Relaxed structures: In4As3Sb

In In4As3Sb, every In atom was replaced by Al or Ga. Each began in the structure of In4As3Sb, and the atoms and the lattice relaxed within its symmetry.

In4As3Sb (P-4m2), relaxed in r2SCAN (VASP):
{"group": "P-4m2", "cell": {"a": 4.405, "c": 12.431}, "sites": [["As", "1b", 0.5, 0.5, 0], ["As", "2e", 0, 0, 0.2408], ["In", "2g", 0, 0.5, 0.3615], ["In", "2g", 0, 0.5, 0.8798], ["Sb", "1c", 0.5, 0.5, 0.5]]}

In4As3Sb (P-4m2), relaxed in PBEsol (GPAW):
{"group": "P-4m2", "cell": {"a": 4.378, "c": 12.339}, "sites": [["As", "1b", 0.5, 0.5, 0], ["As", "2e", 0, 0, 0.2412], ["In", "2g", 0, 0.5, 0.3619], ["In", "2g", 0, 0.5, 0.8796], ["Sb", "1c", 0.5, 0.5, 0.5]]}

In4As3Sb (P-4m2), relaxed in rSCAN (GPAW):
{"group": "P-4m2", "cell": {"a": 4.396, "c": 12.405}, "sites": [["As", "1b", 0.5, 0.5, 0], ["As", "2e", 0, 0, 0.2409], ["In", "2g", 0, 0.5, 0.3617], ["In", "2g", 0, 0.5, 0.8797], ["Sb", "1c", 0.5, 0.5, 0.5]]}

In4As3Sb (P-4m2), relaxed in MS1 (VASP):
{"group": "P-4m2", "cell": {"a": 4.407, "c": 12.482}, "sites": [["As", "1b", 0.5, 0.5, 0], ["As", "2e", 0, 0, 0.242], ["In", "2g", 0, 0.5, 0.3631], ["In", "2g", 0, 0.5, 0.8791], ["Sb", "1c", 0.5, 0.5, 0.5]]}

Al4As3Sb (P-4m2), relaxed in PBEsol (GPAW):
{"group": "P-4m2", "cell": {"a": 4.105, "c": 11.588}, "sites": [["Al", "2g", 0, 0.5, 0.3603], ["Al", "2g", 0, 0.5, 0.8801], ["As", "1b", 0.5, 0.5, 0], ["As", "2e", 0, 0, 0.2399], ["Sb", "1c", 0.5, 0.5, 0.5]]}

Al4As3Sb (P-4m2), relaxed in rSCAN (GPAW):
{"group": "P-4m2", "cell": {"a": 4.103, "c": 11.593}, "sites": [["Al", "2g", 0, 0.5, 0.3601], ["Al", "2g", 0, 0.5, 0.8802], ["As", "1b", 0.5, 0.5, 0], ["As", "2e", 0, 0, 0.2397], ["Sb", "1c", 0.5, 0.5, 0.5]]}

Al4As3Sb (P-4m2), relaxed in MS1 (VASP):
{"group": "P-4m2", "cell": {"a": 4.122, "c": 11.663}, "sites": [["Al", "2g", 0, 0.5, 0.36], ["Al", "2g", 0, 0.5, 0.8802], ["As", "1b", 0.5, 0.5, 0], ["As", "2e", 0, 0, 0.2397], ["Sb", "1c", 0.5, 0.5, 0.5]]}

Ga4As3Sb (P-4m2), relaxed in r2SCAN (VASP):
{"group": "P-4m2", "cell": {"a": 4.097, "c": 11.542}, "sites": [["As", "1b", 0.5, 0.5, 0], ["As", "2e", 0, 0, 0.2407], ["Ga", "2g", 0, 0.5, 0.3612], ["Ga", "2g", 0, 0.5, 0.8798], ["Sb", "1c", 0.5, 0.5, 0.5]]}

Ga4As3Sb (P-4m2), relaxed in PBEsol (GPAW):
{"group": "P-4m2", "cell": {"a": 4.106, "c": 11.553}, "sites": [["As", "1b", 0.5, 0.5, 0], ["As", "2e", 0, 0, 0.2413], ["Ga", "2g", 0, 0.5, 0.3621], ["Ga", "2g", 0, 0.5, 0.8794], ["Sb", "1c", 0.5, 0.5, 0.5]]}

Ga4As3Sb (P-4m2), relaxed in MS1 (VASP):
{"group": "P-4m2", "cell": {"a": 4.11, "c": 11.654}, "sites": [["As", "1b", 0.5, 0.5, 0], ["As", "2e", 0, 0, 0.2416], ["Ga", "2g", 0, 0.5, 0.3625], ["Ga", "2g", 0, 0.5, 0.8794], ["Sb", "1c", 0.5, 0.5, 0.5]]}

Ga4As3Sb (P-4m2), held on the lattice of In4As3Sb, relaxed in r2SCAN (VASP):
{"group": "P-4m2", "cell": {"a": 4.405, "c": 12.433}, "sites": [["As", "1b", 0.5, 0.5, 0], ["As", "2e", 0, 0, 0.2415], ["Ga", "2g", 0, 0.5, 0.3626], ["Ga", "2g", 0, 0.5, 0.8795], ["Sb", "1c", 0.5, 0.5, 0.5]]}

Ga4As3Sb (P-4m2), held on the lattice of In4As3Sb, relaxed in PBEsol (GPAW):
{"group": "P-4m2", "cell": {"a": 4.378, "c": 12.338}, "sites": [["As", "1b", 0.5, 0.5, 0], ["As", "2e", 0, 0, 0.2419], ["Ga", "2g", 0, 0.5, 0.3631], ["Ga", "2g", 0, 0.5, 0.8793], ["Sb", "1c", 0.5, 0.5, 0.5]]}

Ga4As3Sb (P-4m2), held on the lattice of In4As3Sb, relaxed in MS1 (VASP):
{"group": "P-4m2", "cell": {"a": 4.407, "c": 12.484}, "sites": [["As", "1b", 0.5, 0.5, 0], ["As", "2e", 0, 0, 0.241], ["Ga", "2g", 0, 0.5, 0.3617], ["Ga", "2g", 0, 0.5, 0.8798], ["Sb", "1c", 0.5, 0.5, 0.5]]}
